Relaxed structures: CoCuC2

Hydrostatic pressure was applied to CoCuC2. The atoms and the lattice relaxed at each pressure.

CoCuC2 (Amm2), at 3 GPa, relaxed in PBE (VASP) (doubtful: the run may have ended in a false, metastable or unconverged electronic or spin state):
{"group": "Amm2", "cell": {"a": 2.514, "b": 3.765, "c": 7.07}, "sites": [["C", "2a", 0, 0, 0.4448], ["C", "2b", 0.5, 0, 0.552], ["Co", "2b", 0.5, 0, 0.8339], ["Cu", "2a", 0, 0, 0.1693]]}

CoCuC2 (Amm2), at 4.5 GPa, relaxed in PBE (VASP) (doubtful: the run may have ended in a false, metastable or unconverged electronic or spin state):
{"group": "Amm2", "cell": {"a": 2.512, "b": 3.745, "c": 7.06}, "sites": [["C", "2a", 0, 0, 0.4446], ["C", "2b", 0.5, 0, 0.5521], ["Co", "2b", 0.5, 0, 0.8345], ["Cu", "2a", 0, 0, 0.1688]]}
